Relaxed structures from a DFT study of Al on In's site in In2O3 (Ia-3); S6-symmetric In site, neutral

They can include metastable forms, forms that only their symmetry keeps from distorting, and reference structures, such as a clean host or a free molecule. Many lattices were held, and may come from another functional.

A supercell with the defect (1 Al, 31 In and 48 O atoms), relaxed in r2SCAN:
80
Lattice="0 0 -10.1756 0 10.1756 0 10.1756 0 0" pbc="T T T"
In 2.516 2.859 -10.162
In 7.686 2.145 -10.144
O 8.877 8.909 -9.363
O 3.693 1.355 -9.212
O 6.535 3.73 -9.204
O 1.428 6.472 -9.217
O 9.363 1.299 -8.909
O 1.266 9.363 -8.877
O 0.963 3.693 -8.82
O 8.836 6.102 -8.757
O 6.068 6.53 -8.842
O 4.074 8.757 -8.836
O 6.471 0.959 -8.747
O 3.738 4.118 -8.75
In 5.103 2.549 -7.975
In 0.032 7.686 -8.031
In 2.859 0.013 -7.66
In 8.031 10.144 -7.686
In 2.201 5.104 -7.627
In 7.298 5.098 -7.639
In 0.013 2.516 -7.317
In 5.077 7.64 -7.298
O 1.355 0.964 -6.483
O 8.842 4.108 -6.53
O 3.745 6.067 -6.511
O 9.217 8.747 -6.471
O 6.445 9.204 -6.535
O 4.117 1.426 -6.438
O 6.066 3.665 -6.431
O 0.971 6.536 -6.445
O 8.757 1.34 -6.102
O 1.426 3.738 -6.058
O 6.511 6.431 -6.066
O 3.645 8.842 -6.068
In 0 0 -5.088
In 5.088 0 -5.088
In 2.549 2.201 -5.072
In 7.64 2.877 -5.098
In 0 5.088 -5.088
In 5.088 5.088 -5.088
In 2.536 7.298 -5.077
In 7.627 7.975 -5.103
O 6.53 1.334 -4.108
O 3.665 3.745 -4.109
O 8.75 6.438 -4.117
O 1.419 8.836 -4.074
O 0.959 1.429 -3.704
O 9.204 3.64 -3.73
O 6.431 4.109 -3.665
O 4.109 6.511 -3.745
O 6.058 8.75 -3.738
O 8.82 9.212 -3.693
O 3.73 0.972 -3.64
O 1.334 6.068 -3.645
In 5.098 2.536 -2.877
In 10.162 7.66 -2.859
In 2.145 0.032 -2.49
In 2.877 5.078 -2.536
In 7.975 5.072 -2.549
In 7.317 10.163 -2.516
In 5.072 7.627 -2.201
In 10.144 2.49 -2.145
O 1.34 4.074 -1.418
O 6.438 6.058 -1.426
O 9.212 6.483 -1.355
O 3.704 9.217 -1.428
O 8.909 0.813 -1.298
O 6.102 1.419 -1.34
O 4.108 3.646 -1.334
O 0.813 8.877 -1.266
O 8.747 3.704 -0.959
O 3.64 6.445 -0.972
O 6.483 8.82 -0.963
O 1.298 1.266 -0.813
Al 0 0 0
In 5.088 0 0
In 0 5.088 0
In 5.088 5.088 0
In 7.66 7.317 -0.013
In 2.49 8.031 -0.032

A supercell with the defect (1 Al, 63 In and 96 O atoms), relaxed in r2SCAN:
160
Lattice="-10.1756 -10.1756 0 -10.1756 0 -10.1756 0 -10.1756 -10.1756" pbc="T T T"
O -11.471 -11.442 -19.534
O -14.279 -13.822 -19.015
O -16.614 -16.238 -18.927
In -12.321 -10.209 -17.863
In -13.055 -15.25 -17.813
In -15.261 -12.717 -17.465
In -10.165 -7.664 -17.496
O -16.609 -14.286 -16.688
O -13.901 -11.146 -16.707
O -8.825 -9.213 -16.675
O -16.238 -18.927 -16.614
O -14.286 -16.687 -16.609
O -11.136 -11.608 -16.646
O -11.602 -8.838 -16.278
O -18.927 -16.614 -16.238
O -13.839 -13.921 -16.236
In -12.717 -17.466 -15.261
In -15.266 -15.266 -15.266
In -12.72 -12.376 -15.278
In -10.179 -10.174 -15.27
In -7.627 -7.975 -15.262
In -17.814 -13.055 -15.25
O -13.822 -19.015 -14.279
O -16.687 -16.609 -14.286
O -11.604 -13.921 -14.297
O -8.757 -11.522 -14.293
O -13.836 -8.834 -14.298
O -11.146 -16.707 -13.901
O -16.236 -13.839 -13.921
O -14.296 -11.603 -13.921
O -11.525 -11.148 -13.857
O -9.208 -8.752 -13.917
O -11.147 -6.519 -13.924
O -13.921 -16.236 -13.839
O -19.016 -14.278 -13.822
O -8.834 -14.298 -13.836
O -6.427 -9.204 -13.833
In -15.25 -17.813 -13.055
In -10.179 -12.724 -13.067
In -17.466 -15.26 -12.717
In -12.376 -15.278 -12.72
In -13.067 -10.179 -12.724
In -7.977 -10.177 -12.721
In -2.856 -10.186 -12.688
In -12.377 -5.089 -12.724
In -15.279 -12.72 -12.376
In -5.089 -12.724 -12.377
In -10.175 -7.631 -12.374
In -10.209 -17.863 -12.321
O -8.838 -16.278 -11.602
O -13.921 -14.296 -11.603
O -16.646 -11.136 -11.607
O -6.434 -11.144 -11.599
O -11.521 -9.211 -11.605
O -8.829 -6.058 -11.594
O -11.442 -19.534 -11.472
O -11.148 -13.857 -11.525
O -9.21 -11.605 -11.521
O -14.293 -8.757 -11.522
O -4.074 -8.749 -11.513
O -6.053 -6.515 -11.517
O -11.139 -3.676 -11.526
O -19.534 -11.471 -11.442
O -11.607 -16.646 -11.136
O -16.707 -13.901 -11.146
O -6.519 -13.924 -11.148
O -13.856 -11.525 -11.148
O -3.676 -11.526 -11.138
O -8.746 -8.83 -11.141
O -11.599 -6.435 -11.144
In -7.664 -17.496 -10.165
In -10.174 -15.27 -10.179
In -12.724 -13.067 -10.179
In -7.631 -12.374 -10.175
In -17.863 -12.321 -10.209
In -15.27 -10.179 -10.174
In -10.176 -10.176 -10.176
In -5.081 -10.172 -10.177
In -12.721 -7.977 -10.177
In -7.627 -7.284 -10.172
In -10.177 -5.081 -10.172
In -5.088 -5.088 -10.176
In -12.688 -2.856 -10.186
In -2.488 -8.03 -10.142
O -8.753 -13.917 -9.207
O -11.605 -11.521 -9.211
O -16.676 -8.825 -9.213
O -6.495 -8.826 -9.203
O -3.644 -6.45 -9.205
O -13.832 -6.427 -9.204
O -8.744 -3.705 -9.215
O -0.817 -8.88 -8.91
O -8.91 -0.817 -8.88
O -9.213 -16.675 -8.825
O -11.522 -14.293 -8.757
O -14.298 -13.836 -8.834
O -16.278 -11.602 -8.838
O -6.058 -11.595 -8.83
O -13.917 -9.207 -8.753
O -11.141 -8.747 -8.83
O -9.203 -6.495 -8.826
O -8.83 -11.141 -8.746
O -3.706 -9.215 -8.744
O -6.43 -6.055 -8.748
O -11.514 -4.073 -8.749
In -10.177 -12.721 -7.977
In -15.262 -7.627 -7.974
In -5.073 -7.632 -7.975
In -10.142 -2.488 -8.03
In -17.496 -10.165 -7.664
In -7.975 -15.262 -7.627
In -12.374 -10.175 -7.631
In -7.284 -10.172 -7.628
In -7.975 -5.073 -7.632
In -2.886 -5.091 -7.634
In -10.172 -7.628 -7.285
In -5.101 -2.538 -7.296
O -13.924 -11.147 -6.519
O -8.826 -9.203 -6.495
O -11.517 -6.053 -6.515
O -1.336 -6.073 -6.529
O -6.43 -4.115 -6.513
O -9.206 -3.644 -6.45
O -9.204 -13.832 -6.427
O -11.144 -11.599 -6.435
O -6.055 -8.748 -6.431
O -4.115 -6.512 -6.43
O -6.515 -11.518 -6.053
O -11.594 -8.83 -6.058
O -8.748 -6.43 -6.055
O -3.664 -3.742 -6.066
O -6.529 -1.336 -6.073
In -12.724 -12.377 -5.089
In -10.172 -10.177 -5.081
In -5.088 -10.176 -5.088
In -7.632 -7.975 -5.073
In -2.538 -7.296 -5.102
In -10.176 -5.088 -5.088
In -5.085 -5.085 -5.085
In 0 -5.088 -5.088
In -7.634 -2.886 -5.091
In -5.088 0 -5.088
O -8.75 -11.513 -4.073
O -6.513 -6.43 -4.115
O -1.424 -3.737 -4.114
O -11.526 -11.138 -3.676
O -9.215 -8.744 -3.706
O -3.742 -6.065 -3.664
O -6.066 -3.664 -3.742
O -4.114 -1.424 -3.737
O -6.45 -9.205 -3.644
In -10.186 -12.687 -2.855
In -5.091 -7.634 -2.886
In -8.03 -10.142 -2.488
In -7.296 -5.101 -2.538
O -3.737 -4.114 -1.424
O -6.072 -6.53 -1.336
O -8.88 -8.91 -0.817
In -5.088 -5.088 0
Al 0 0 0

A supercell with the defect (1 Al, 31 In and 48 O atoms), relaxed in HSE06:
80
Lattice="0 0 -10.1514 0 10.1514 0 10.1514 0 0" pbc="T T T"
In 7.666 2.139 -10.123
In 2.511 2.855 -10.137
O 8.851 8.885 -9.333
O 3.685 1.353 -9.188
O 6.518 3.721 -9.18
O 1.423 6.457 -9.193
O 9.333 1.301 -8.885
O 1.267 9.333 -8.851
O 0.963 3.685 -8.798
O 6.054 6.513 -8.819
O 4.064 8.739 -8.813
O 6.457 0.958 -8.729
O 3.728 4.107 -8.73
O 8.813 6.087 -8.739
In 5.091 2.543 -7.957
In 0.029 7.666 -8.013
In 8.013 10.123 -7.666
In 2.855 0.014 -7.64
In 2.194 5.091 -7.608
In 7.279 5.086 -7.621
In 0.014 2.511 -7.296
In 5.066 7.621 -7.279
O 1.353 0.963 -6.466
O 8.819 4.097 -6.513
O 3.735 6.053 -6.495
O 9.193 8.729 -6.457
O 6.431 9.18 -6.518
O 4.107 1.422 -6.423
O 6.053 3.657 -6.416
O 0.972 6.519 -6.431
O 8.739 1.339 -6.087
O 6.495 6.416 -6.053
O 3.638 8.819 -6.054
O 1.421 3.728 -6.044
In 0 0 -5.076
In 5.076 0 -5.076
In 2.543 2.194 -5.06
In 7.621 2.873 -5.086
In 0 5.076 -5.076
In 5.076 5.076 -5.076
In 2.53 7.279 -5.066
In 7.608 7.957 -5.091
O 6.513 1.332 -4.097
O 3.657 3.735 -4.098
O 8.73 6.423 -4.107
O 1.412 8.813 -4.064
O 0.958 1.423 -3.694
O 9.18 3.633 -3.721
O 6.416 4.098 -3.657
O 4.098 6.495 -3.735
O 6.044 8.73 -3.728
O 8.798 9.188 -3.686
O 3.721 0.972 -3.633
O 1.332 6.054 -3.638
In 5.086 2.53 -2.873
In 10.137 7.64 -2.855
In 2.139 0.029 -2.485
In 2.873 5.066 -2.53
In 7.957 5.06 -2.543
In 7.296 10.137 -2.511
In 5.06 7.609 -2.194
In 10.123 2.485 -2.139
O 1.339 4.064 -1.413
O 6.423 6.044 -1.422
O 9.188 6.466 -1.353
O 3.694 9.193 -1.423
O 8.885 0.818 -1.301
O 6.087 1.413 -1.339
O 4.097 3.638 -1.332
O 0.818 8.851 -1.267
O 8.729 3.694 -0.958
O 3.633 6.431 -0.972
O 6.466 8.798 -0.963
O 1.301 1.267 -0.818
Al 0 0 0
In 5.076 0 0
In 0 5.076 0
In 5.076 5.076 0
In 7.64 7.296 -0.014
In 2.485 8.013 -0.029

A supercell with the defect (1 Al, 31 In and 48 O atoms), relaxed in PBEsol:
80
Lattice="0 0 -10.1698 0 10.1698 0 10.1698 0 0" pbc="T T T"
In 2.515 2.861 -10.157
In 7.681 2.143 -10.138
O 8.87 8.903 -9.354
O 3.691 1.354 -9.205
O 6.529 3.728 -9.198
O 1.427 6.466 -9.211
O 9.354 1.3 -8.903
O 1.267 9.354 -8.87
O 0.965 3.691 -8.815
O 8.831 6.098 -8.753
O 6.066 6.524 -8.836
O 4.072 8.753 -8.831
O 6.466 0.959 -8.742
O 3.736 4.114 -8.746
In 5.1 2.547 -7.972
In 0.031 7.681 -8.027
In 2.86 0.013 -7.654
In 8.027 10.138 -7.681
In 2.198 5.1 -7.623
In 7.292 5.094 -7.635
In 0.013 2.515 -7.309
In 5.076 7.635 -7.292
O 1.354 0.965 -6.479
O 8.836 4.104 -6.524
O 3.743 6.064 -6.506
O 9.211 8.743 -6.466
O 6.442 9.198 -6.529
O 4.114 1.424 -6.434
O 6.064 3.664 -6.427
O 0.972 6.529 -6.442
O 8.753 1.339 -6.098
O 1.424 3.736 -6.056
O 6.506 6.427 -6.064
O 3.645 8.836 -6.066
In 0 0 -5.085
In 5.085 0 -5.085
In 2.547 2.198 -5.07
In 7.635 2.878 -5.094
In 0 5.085 -5.085
In 5.085 5.085 -5.085
In 2.534 7.292 -5.076
In 7.623 7.972 -5.1
O 6.524 1.333 -4.104
O 3.664 3.743 -4.106
O 8.746 6.434 -4.114
O 1.417 8.831 -4.072
O 0.959 1.427 -3.704
O 9.198 3.64 -3.728
O 6.427 4.106 -3.664
O 4.106 6.506 -3.743
O 6.056 8.746 -3.736
O 8.815 9.205 -3.691
O 3.728 0.972 -3.64
O 1.333 6.066 -3.645
In 5.094 2.534 -2.878
In 10.157 7.654 -2.861
In 2.143 0.031 -2.489
In 2.878 5.076 -2.534
In 7.972 5.07 -2.547
In 7.309 10.157 -2.515
In 5.07 7.623 -2.198
In 10.138 2.489 -2.143
O 1.339 4.072 -1.417
O 6.434 6.056 -1.424
O 9.205 6.479 -1.354
O 3.704 9.211 -1.427
O 8.903 0.816 -1.3
O 6.098 1.417 -1.339
O 4.104 3.645 -1.333
O 0.816 8.87 -1.267
O 8.742 3.704 -0.959
O 3.64 6.442 -0.972
O 6.479 8.815 -0.965
O 1.3 1.267 -0.816
Al 0 0 0
In 5.085 0 0
In 0 5.085 0
In 5.085 5.085 0
In 7.654 7.309 -0.013
In 2.489 8.027 -0.031
